Crystal record: MgB2Se4 (I4/m)

MgB2Se4 was modelled from MgB2S4 (I4/m) by replacing S by Se.

How was it computed?
We optimised the atoms and lattice with plane-wave r2SCAN in our DFT code, keeping the symmetry. We then ran the hybrid HSE06 (VASP) and the hybrid B3LYP+SOC (our DFT code) on the result. For comparison we relaxed it with PBEsol (our DFT code).

Computing times, on virtual CPUs of a shared AMD EPYC server
Method | k-points | One run
r2SCAN (our DFT code) | 6×6×6 | 34 s on 1 CPU
PBEsol (our DFT code) | 6×6×6 | 24 s on 1 CPU
r2SCAN+D3(BJ)-ATM (our DFT code) | 6×6×6 | 20 s on 1 CPU
HSE06 (VASP) | 3×3×3 | not given
B3LYP+SOC (our DFT code) | 3×3×3 | 90 s on 2 CPUs
One run is the wall time to compute the 7-atom cell from scratch, at fixed geometry with those k-points, plus any analysis of its bands, orbitals and charges, which differs between methods.

B3LYP is a global hybrid with parameters that were fitted to molecules.

Where are the atoms?
{"space_group": "I4/m (No. 87)", "abc_angstrom": [7.228, 7.228, 5.539], "angles": [90, 90, 90], "sites": [["B", "4d", 0, 0.5, 0.25], ["Mg", "2a", 0, 0, 0], ["Se", "8h", 0.1448, 0.3434, 0]]}

Mg has 4 Se at 2.69 Å; B has 4 Se at 2.07 Å.

What does the calculation predict?
Band gap (eV): r2SCAN gives 1.62, HSE06 gives 2.18, PBEsol gives 1.17, B3LYP+SOC gives 2.65
Formation energy (eV/atom): r2SCAN gives −0.448, PBEsol gives −0.360
Volume per atom (Å³): r2SCAN gives 20.67, PBEsol gives 19.78
Mean static permittivity: r2SCAN gives 9.4, PBEsol gives 12.3
Bulk modulus (GPa): PBEsol gives 35
Harmonic-mean electron mass (m_e): r2SCAN gives 0.488, PBEsol gives 0.477
Harmonic-mean hole mass (m_e): r2SCAN gives 0.55, PBEsol gives 0.49

In r2SCAN the gap is indirect; the valence edge is mainly Se p; the conduction edge is mainly B s and Se p. M11-L in the program VASP has no result, as it failed a test of convergence.

What is known of its stability?
At 0 K, r2SCAN finds no imaginary vibration at the zone centre, though the machine-learned potential PET-OMat-S+D3(BJ) finds it unstable, with imaginary vibration in a supercell of 56 atoms (down to 43i cm⁻¹).